Crystal record: MgRh2Ni (I-4m2)

The starting structure is a calculated one from the Alexandria database (agm003931936).

How was it computed?
We optimised the atoms and lattice with plane-wave r2SCAN, keeping the symmetry. For comparison we relaxed it with the hybrid HSE06.

Computing times, on virtual CPUs of a shared AMD EPYC server
Method | k-points | One run
r2SCAN | 15×15×15 | 83 s on 1 CPU
r2SCAN+rVV10 | 15×15×15 | 50 s on 1 CPU
HSE06 | 12×12×12 | 54 s on 8 CPUs
One run is the wall time to compute the 4-atom cell from scratch, at fixed geometry with those k-points, plus any analysis of its bands, orbitals and charges, which differs between methods.

The properties listed below are for a state with no moment on Ni. The plasma energy is the unscreened one, from the bands' slopes on the Fermi surface, which was sampled on a fine grid of its own, and not on the k-mesh. It is not the plasmon's energy, which is shifted by transitions between bands. Among metals that have been measured, Drude fits to optical data mostly come within 10% of such values for simple and noble metals. They are up to about 40% lower for transition metals and their compounds, and lower still for strongly correlated ones. The mean over directions is a root mean square. The resistivity is only the part that phonons cause in a perfect, ordered crystal, by the Boltzmann equation with harmonic phonons and no thermal expansion. In tests, half of 74 compounds measured 1.1 to 2 times r2SCAN's value, or 1.2 to 2.1 times PBEsol's, in part from their defects. A quarter measured more, carbides often several times as much, and a few about a third less than was computed. The mean over directions is the inverse of the mean conductivity, and is near a polycrystal's value. HSE06 tends to make a metal's bands too wide and its moments too large, so a GGA is often nearer to measurement.

Where are the atoms?
The crystal is tetragonal (I-4m2). Its primitive cell in POSCAR format:
MgRh2Ni
1.0
-1.8719 1.8719 3.821
1.8719 -1.8719 3.821
1.8719 1.8719 -3.821
Mg Ni Rh
1 1 2
Direct
0 0 0
0.25 0.75 0.5
0.5 0.5 0
0.75 0.25 0.5

What does the calculation predict?
Formation energy (eV/atom): r2SCAN gives −0.145, HSE06 gives −0.188
Volume per atom (Å³): r2SCAN gives 13.39, HSE06 gives 13.31
Resistivity from phonons at 300 K (mean over directions), in μΩ cm: r2SCAN gives 31.0
Drude plasma energy (mean over directions), in eV: r2SCAN gives 3.52

It has no band gap in r2SCAN, and the states at the Fermi level are mainly Rh d and Ni d. It has none in HSE06 either. The machine-learned potential SevenNet-0 has no result, as it relaxes the parent to another structure.

What is known of its stability?
At 0 K, r2SCAN finds no imaginary vibration in a supercell of 500 atoms.